Crystal record: CsKTl2Pb2 (P4mm)

CsKTl2Pb2 was modelled from CsKIn2Pb2 (P4mm) by replacing In by Tl.

Method
r2SCAN: meta-GGA DFT (VASP), gave the structure
HSE06: hybrid DFT (VASP), at the r2SCAN geometry
PBEsol: plane-wave DFT (VASP), relaxed for itself
PET-MAD-S 1.6: machine-learned potential, relaxed for itself

Computing times, on virtual CPUs of a shared AMD EPYC server
Method | k-points | One run
r2SCAN (VASP) | 8×8×4 | not given
r2SCAN (GPAW) | 8×8×4 | 4.8 min on 8 CPUs
PBEsol (VASP) | 8×8×4 | not given
TPSS (VASP) | 8×8×4 | not given
HSE06 (VASP) | 6×6×4 | not given
HSEsol (VASP) | 6×6×4 | not given
PET-MAD-S 1.6 | n/a | under 1 s on 1 CPU
One run is the wall time to compute the 6-atom cell from scratch, at fixed geometry with those k-points, plus any analysis of its bands, orbitals and charges, which differs between methods. HSE06 (VASP) takes its exact exchange from every second k-point along each axis. HSEsol (VASP) takes its exact exchange from every second k-point along each axis.

HSE06 tends to make a metal's bands too wide and its moments too large, so a GGA is often nearer to measurement. The density of states is a broadened average over interpolated bands, and can be 20% or more from the value at the Fermi level itself. A review of the runs doubts the density of states from HSE06 (VASP), HSEsol (VASP), r2SCAN (VASP), PBEsol (VASP) and TPSS (VASP), as the k-mesh, or the interpolation on it, may be too coarse.

Properties
Property | r2SCAN | HSE06 | PBEsol | PET-MAD-S 1.6
Formation energy (eV/atom) | −0.224 | n/a | −0.145 | −0.249
Volume per atom (Å³) | 40.05 | n/a | 38.30 | 39.88
Bulk modulus (GPa) | n/a | n/a | n/a | 13
Density of states at E_F (states/eV per atom) | 0.32 | 0.19 | 0.34 | n/a

It has no band gap in r2SCAN, and the states at the Fermi level are mainly Pb p and Tl p. It has none in HSE06 or HSEsol either. OFR2 in the program VASP has no result, as it failed a test of convergence.

Stability
At 0 K, PET-MAD-S 1.6 finds no imaginary vibration in a supercell of 48 atoms.

Structure
The crystal is tetragonal, P4mm (No. 99), with a = 5.116 Å, c = 9.179 Å. Its sites are K 1b (1/2, 1/2, 0.346); Tl 2c (0, 1/2, 0.649); Cs 1a (0, 0, 0.995); Pb 1a (0, 0, 0.439), 1b (1/2, 1/2, 0.854).